Relaxed structures: BaGa

Films of BaGa with (11-20) faces were cut to different thicknesses. Each has the bulk's composition, and bare surfaces. The in-plane lattice was held at the bulk's, and all atoms relaxed.

BaGa (P63/mmc), relaxed in r2SCAN:
{"group": "P6_3/mmc", "cell": {"a": 5.712, "c": 5.119}, "sites": [["Ba", "2c", "1/3", "2/3", 0.25], ["Ga", "2a", 0, 0, 0]]}

BaGa (P63/mmc), relaxed in PBEsol:
{"group": "P6_3/mmc", "cell": {"a": 5.604, "c": 5.036}, "sites": [["Ba", "2c", "1/3", "2/3", 0.25], ["Ga", "2a", 0, 0, 0]]}

The (11-20) surface of BaGa (P63/mmc), 8.4 Å film, relaxed in r2SCAN:
12
Lattice="5.119 0 0 0 9.8935 0 0 0 18.6038" pbc="T T F"
Ba 3.839 1.807 6.476
Ba 1.28 8.086 6.476
Ga 0 4.947 6.617
Ga 2.559 4.947 6.617
Ga 0 0 9.302
Ga 2.559 0 9.302
Ba 1.28 3.311 9.302
Ba 3.839 6.582 9.302
Ga 0 4.947 11.987
Ga 2.559 4.947 11.987
Ba 3.839 1.807 12.127
Ba 1.28 8.086 12.127

The (11-20) surface of BaGa (P63/mmc), 8.4 Å film, relaxed in PBEsol:
12
Lattice="5.0359 0 0 0 9.706 0 0 0 18.6038" pbc="T T F"
Ba 3.777 1.754 6.579
Ga 0 4.853 6.609
Ga 2.518 4.853 6.609
Ba 1.259 7.952 6.579
Ga 0 0 9.302
Ga 2.518 0 9.302
Ba 1.259 3.275 9.302
Ba 3.777 6.431 9.302
Ba 3.777 1.754 12.025
Ga 0 4.853 11.995
Ga 2.518 4.853 11.995
Ba 1.259 7.952 12.025

The (11-20) surface of BaGa (P63/mmc), 11.2 Å film, relaxed in r2SCAN:
16
Lattice="5.119 0 0 0 9.8935 0 0 0 21.4057" pbc="T T F"
Ba 3.839 1.872 6.389
Ba 1.28 8.022 6.389
Ga 0 4.947 6.822
Ga 2.559 4.947 6.822
Ga 0 0 9.066
Ga 2.559 0 9.066
Ba 1.28 3.3 9.475
Ba 3.839 6.593 9.475
Ba 3.839 1.647 11.931
Ba 1.28 8.247 11.931
Ga 0 4.947 12.34
Ga 2.559 4.947 12.34
Ga 0 0 14.584
Ga 2.559 0 14.584
Ba 1.28 3.075 15.017
Ba 3.839 6.819 15.017

The (11-20) surface of BaGa (P63/mmc), 11.2 Å film, relaxed in PBEsol:
16
Lattice="5.0359 0 0 0 9.706 0 0 0 21.4057" pbc="T T F"
Ba 3.777 1.816 6.483
Ba 1.259 7.89 6.483
Ga 0 4.853 6.829
Ga 2.518 4.853 6.829
Ga 0 0 9.111
Ga 2.518 0 9.111
Ba 1.259 3.249 9.487
Ba 3.777 6.457 9.487
Ba 3.777 1.604 11.918
Ba 1.259 8.102 11.918
Ga 0 4.853 12.295
Ga 2.518 4.853 12.295
Ga 0 0 14.577
Ga 2.518 0 14.577
Ba 1.259 3.037 14.923
Ba 3.777 6.669 14.923

The (11-20) surface of BaGa (P63/mmc), 14.0 Å film, relaxed in r2SCAN:
20
Lattice="5.119 0 0 0 9.8935 0 0 0 24.2076" pbc="T T F"
Ba 3.839 1.833 6.369
Ba 1.28 8.06 6.369
Ga 0 4.947 6.701
Ga 2.559 4.947 6.701
Ga 0 0 9.146
Ga 2.559 0 9.146
Ba 1.28 3.264 9.364
Ba 3.839 6.63 9.364
Ba 3.839 1.596 12.104
Ga 0 4.947 12.104
Ga 2.559 4.947 12.104
Ba 1.28 8.297 12.104
Ba 1.28 3.264 14.844
Ba 3.839 6.63 14.844
Ga 0 0 15.061
Ga 2.559 0 15.061
Ga 0 4.947 17.506
Ga 2.559 4.947 17.506
Ba 3.839 1.833 17.838
Ba 1.28 8.06 17.838

The (11-20) surface of BaGa (P63/mmc), 14.0 Å film, relaxed in PBEsol:
20
Lattice="5.0359 0 0 0 9.706 0 0 0 24.2076" pbc="T T F"
Ba 3.777 1.777 6.503
Ba 1.259 7.929 6.503
Ga 0 4.853 6.751
Ga 2.518 4.853 6.751
Ga 0 0 9.213
Ga 2.518 0 9.213
Ba 1.259 3.208 9.41
Ba 3.777 6.498 9.41
Ba 3.777 1.566 12.104
Ga 0 4.853 12.104
Ga 2.518 4.853 12.104
Ba 1.259 8.14 12.104
Ba 1.259 3.208 14.798
Ba 3.777 6.498 14.798
Ga 0 0 14.995
Ga 2.518 0 14.995
Ga 0 4.853 17.456
Ga 2.518 4.853 17.456
Ba 3.777 1.777 17.705
Ba 1.259 7.929 17.705

The (11-20) surface of BaGa (P63/mmc), 16.8 Å film, relaxed in r2SCAN:
24
Lattice="5.119 0 0 0 9.8935 0 0 0 27.0095" pbc="T T F"
Ba 3.839 1.848 6.346
Ba 1.28 8.046 6.346
Ga 0 4.947 6.709
Ga 2.559 4.947 6.709
Ga 0 0 9.083
Ga 2.559 0 9.083
Ba 1.28 3.291 9.375
Ba 3.839 6.603 9.375
Ba 3.839 1.644 12.023
Ba 1.28 8.249 12.023
Ga 0 4.947 12.185
Ga 2.559 4.947 12.185
Ga 0 0 14.825
Ga 2.559 0 14.825
Ba 1.28 3.303 14.986
Ba 3.839 6.591 14.986
Ba 3.839 1.656 17.634
Ba 1.28 8.237 17.634
Ga 0 4.947 17.927
Ga 2.559 4.947 17.927
Ga 0 0 20.301
Ga 2.559 0 20.301
Ba 1.28 3.099 20.663
Ba 3.839 6.795 20.663

The (11-20) surface of BaGa (P63/mmc), 16.8 Å film, relaxed in PBEsol:
24
Lattice="5.0359 0 0 0 9.706 0 0 0 27.0095" pbc="T T F"
Ba 3.777 1.793 6.501
Ba 1.259 7.913 6.501
Ga 0 4.853 6.773
Ga 2.518 4.853 6.773
Ga 0 0 9.171
Ga 2.518 0 9.171
Ba 1.259 3.239 9.443
Ba 3.777 6.467 9.443
Ba 3.777 1.613 12.041
Ba 1.259 8.093 12.041
Ga 0 4.853 12.204
Ga 2.518 4.853 12.204
Ga 0 0 14.806
Ga 2.518 0 14.806
Ba 1.259 3.24 14.969
Ba 3.777 6.466 14.969
Ba 3.777 1.614 17.566
Ba 1.259 8.092 17.566
Ga 0 4.853 17.838
Ga 2.518 4.853 17.838
Ga 0 0 20.236
Ga 2.518 0 20.236
Ba 1.259 3.06 20.509
Ba 3.777 6.646 20.509
